Crystal record: AuCu5AgIn2 (Cm)

AuCu5AgIn2 was built from AuAg6In2 (C2/m) by replacing 83.3% of the Ag by Cu in an ordered pattern.

r2SCAN: meta-GGA DFT (our DFT code), gave the structure
PET-OMat-S: machine-learned potential, relaxed for itself

Computing times, on virtual CPUs of a shared AMD EPYC server
Method | k-points | One run
r2SCAN (our DFT code) | 8×8×4 | 3.4 min on 1 CPU
PET-OMat-S | n/a | under 1 s on 1 CPU
One run is the wall time to compute the 9-atom cell from scratch, at fixed geometry with those k-points, plus any analysis of its bands, orbitals and charges, which differs between methods.

The density of states is a broadened average over interpolated bands, and can be 20% or more from the value at the Fermi level itself.

Formation energy (eV/atom): r2SCAN gives 0.005, PET-OMat-S gives 0.008
Volume per atom (Å³): r2SCAN gives 14.92, PET-OMat-S gives 15.39
Bulk modulus (GPa): r2SCAN gives 124, PET-OMat-S gives 107
Density of states within 0.4 eV of E_F (states/eV per atom): r2SCAN gives 0.28
Shear modulus (GPa): r2SCAN gives 31, PET-OMat-S gives 27
Debye temperature from elasticity (K): r2SCAN gives 233, PET-OMat-S gives 218

It has no band gap in r2SCAN. Local-orbital LDA in the program SIESTA has no result, as it relaxes the crystal to another structure.

At 0 K, PBEsol in our DFT code finds no imaginary vibration at the zone centre, though PET-OMat-S finds it unstable, with imaginary vibration in a supercell of 72 atoms (down to 29i cm⁻¹). Its r2SCAN energy of mixing from AuAg6In2 and AuCu6In2 in the C2/m structure is +29 meV/atom.

The crystal is monoclinic (Cm). Its primitive cell in extended XYZ format, in Å:
9
Lattice="4.2005 -1.9975 0.1948 4.2005 1.9975 0.1948 -2.395 0 7.891" pbc="T T T"
Cu 6.794 0 5.56
Cu 7.546 0 3.092
Cu 2.559 0 1.071
Cu 3.487 0 7.292
Cu 1.773 0 3.585
Ag 4.196 0 4.634
In 0.944 0 6.231
In 5.109 0 2.044
Au 0.016 0 0.003